Crystal record: Zn6Te5S (I222)

Zn6Te5S was built from ZnTe (P3121) by replacing 16.7% of the Te by Se in an ordered pattern, then replacing Se by S.

How was it computed?
The geometry is from r2SCAN (VASP, 520 eV cutoff) under symmetry constraints. Single-point runs followed with the hybrid HSE06 (VASP). Values from PBEsol (VASP) and the machine-learned potential MACE-MPA-0 follow a separate relaxation.

Computing times, on virtual CPUs of a shared Intel Xeon server
Method | k-points | One run
r2SCAN (VASP) | 7×7×7 | not given
r2SCAN (GPAW) | 7×7×7 | 26 min on 8 CPUs
PBEsol (VASP) | 7×7×7 | not given
GLLB-SC (GPAW) | 7×7×7 | 9.9 min on 6 CPUs
HLE17 (VASP) | 7×7×7 | not given
HSE06 (VASP) | 4×4×4 | not given
MACE-MPA-0 | n/a | under 1 s on 1 CPU
One run is the wall time to compute the 12-atom cell from scratch, at fixed geometry with those k-points, plus any analysis of its bands, orbitals and charges, which differs between methods.

Spin-orbit coupling is left out of the properties listed below, though the crystal holds Te. The formation energy's elemental references include the S8 molecule.

What does the calculation predict?
Property | Method and value
Band gap (eV) | r2SCAN gives 1.01, HSE06 gives 1.37, PBEsol gives 0.51
Formation energy (eV/atom) | r2SCAN gives −0.444, PBEsol gives −0.315, MACE-MPA-0 gives −0.370
Volume per atom (Å³) | r2SCAN gives 24.52, PBEsol gives 23.81, MACE-MPA-0 gives 25.11
Bulk modulus (GPa) | MACE-MPA-0 gives 53
Harmonic-mean electron mass (m_e) | r2SCAN gives 0.097, PBEsol gives 0.066

In r2SCAN the gap is indirect; the valence edge is mainly Te p; the conduction edge is mainly Zn s and Te s. The force field Stillinger-Weber disagrees on the bulk modulus, giving 85 GPa.

What is known of its stability?
At 0 K, MACE-MPA-0 finds no imaginary vibration in a supercell of 24 atoms.

Where are the atoms?
The crystal is orthorhombic, I222 (No. 23), with a = 4.263 Å, b = 7.243 Å, c = 19.057 Å. Its sites are Zn 4j (1/2, 0, 0.2470), 8k (0.230, 0.269, 0.0775); S 2d (0, 1/2, 0); Te 2b (1/2, 0, 0), 8k (0.239, 0.240, 0.3363).